Relaxed structures: SnI2O6F2

Sheets with different numbers of (010) layers were taken from layered SnI2O6F2, stacked as in the bulk. Each sheet stands free in vacuum, and its atoms and in-plane lattice relaxed.

SnI2O6F2 (P21), relaxed in HSE06+D3 (VASP):
{"group": "P2_1", "cell": {"a": 5.443, "b": 10.1, "c": 6.165, "beta": 104.58}, "sites": [["F", "2a", 0.1034, 0.3678, 0.0437], ["F", "2a", 0.2936, 0.6359, 0.527], ["I", "2a", 0.197, 0.8918, 0.3618], ["I", "2a", 0.4067, 0.1146, 0.0644], ["O", "2a", 0.043, 0.3808, 0.4796], ["O", "2a", 0.1363, 0.104, 0.8223], ["O", "2a", 0.1429, 0.0642, 0.2909], ["O", "2a", 0.3573, 0.6279, 0.1015], ["O", "2a", 0.465, 0.9032, 0.6056], ["O", "2a", 0.4684, 0.9426, 0.1304], ["Sn", "2a", 0.1974, 0.501, 0.2854]]}

A sheet of SnI2O6F2 (P21), 1 layer, relaxed in HSE06+D3 (VASP):
11
Lattice="5.4843 -0.0047 0 -1.6022 5.8941 0 0 0 15.7666" pbc="T T F"
O 1.811 0.582 6.608
F 0.804 3.187 6.569
O 4.468 1.059 6.808
I 1.757 5.517 6.752
O 3.571 4.152 7.223
Sn 0.634 1.699 7.86
O 1.58 5.135 8.497
O 2.285 2.334 8.913
I 3.394 3.771 8.968
O -0.543 2.816 9.112
F 0.464 0.211 9.152

A sheet of SnI2O6F2 (P21), 1 layer, relaxed in rVV10 (our DFT code):
11
Lattice="5.5694 -0.0467 0 -1.6724 5.9968 0 0 0 15.7666" pbc="T T F"
O 1.758 0.555 6.535
F 0.812 3.236 6.538
O 4.489 1.124 6.782
I 1.701 5.604 6.753
O 3.629 4.172 7.176
Sn 0.631 1.72 7.86
O 1.53 5.218 8.545
O 2.343 2.27 8.938
I 3.458 3.786 8.967
F 0.45 0.204 9.182
O -0.496 2.885 9.186

A sheet of SnI2O6F2 (P21), 1 layer, relaxed in r2SCAN+D3(BJ) (our DFT code):
11
Lattice="5.4757 -0.0218 0 -1.6182 5.9161 0 0 0 15.7666" pbc="T T F"
O 1.758 0.561 6.579
F 0.804 3.177 6.562
O 4.422 1.097 6.826
I 1.716 5.535 6.752
O 3.587 4.161 7.215
Sn 0.628 1.702 7.86
O 1.526 5.137 8.505
O 2.309 2.285 8.894
I 3.398 3.762 8.968
O -0.502 2.842 9.141
F 0.452 0.226 9.158

A sheet of SnI2O6F2 (P21), 2 layers, relaxed in HSE06+D3 (VASP):
22
Lattice="5.4631 0.0076 0 -1.5831 5.9289 0 0 0 20.7601" pbc="T T F"
F 0.816 3.187 6.513
O 1.806 0.559 6.566
I 1.772 5.525 6.739
O 4.45 1.045 6.792
O 3.571 4.195 7.222
Sn 0.646 1.698 7.797
O 1.563 5.161 8.482
O 2.311 2.321 8.843
I 3.406 3.764 8.963
O -0.505 2.815 9.06
F 0.52 0.26 9.166
F 3.082 2.807 11.579
O 2.055 5.33 11.639
I 2.095 0.379 11.726
O -0.595 4.875 11.85
O 0.283 1.766 12.231
Sn 3.231 4.254 12.936
O 2.289 0.795 13.469
O 1.585 3.584 13.944
I 0.49 2.133 13.974
O 4.407 3.109 14.146
F 3.401 5.741 14.216

A sheet of SnI2O6F2 (P21), 2 layers, relaxed in rVV10 (our DFT code):
22
Lattice="5.534 -0.0187 0 -1.6323 6.0134 0 0 0 20.7601" pbc="T T F"
O 1.751 0.534 6.529
F 0.832 3.247 6.524
O 4.46 1.127 6.808
I 1.738 5.603 6.787
O 3.633 4.226 7.241
Sn 0.648 1.723 7.832
O 1.521 5.247 8.582
O 2.38 2.246 8.899
I 3.468 3.784 9.033
F 0.513 0.251 9.238
O -0.437 2.879 9.183
F 3.093 2.801 11.545
O 2.132 5.388 11.509
I 2.146 0.349 11.635
O -0.599 4.846 11.771
O 0.238 1.816 12.129
Sn 3.251 4.3 12.917
O 2.344 0.767 13.428
I 0.457 2.167 13.923
O 1.541 3.712 13.937
O 4.378 3.104 14.191
F 3.43 5.824 14.214

A sheet of SnI2O6F2 (P21), 2 layers, relaxed in r2SCAN+D3(BJ) (our DFT code):
22
Lattice="5.4533 -0.0054 0 -1.5943 5.9463 0 0 0 20.7601" pbc="T T F"
O 1.748 0.553 6.586
F 0.81 3.195 6.561
I 1.731 5.552 6.792
O 4.4 1.096 6.86
O 3.575 4.212 7.266
Sn 0.636 1.712 7.846
O 1.504 5.18 8.546
O 2.329 2.283 8.877
I 3.404 3.767 9.019
O -0.468 2.846 9.14
F 0.5 0.278 9.218
F 3.073 2.793 11.551
O 2.091 5.326 11.556
I 2.116 0.353 11.657
O -0.576 4.832 11.799
O 0.252 1.762 12.166
Sn 3.226 4.251 12.895
O 2.318 0.778 13.412
I 0.477 2.134 13.92
O 1.548 3.629 13.882
O 4.359 3.085 14.131
F 3.396 5.732 14.172
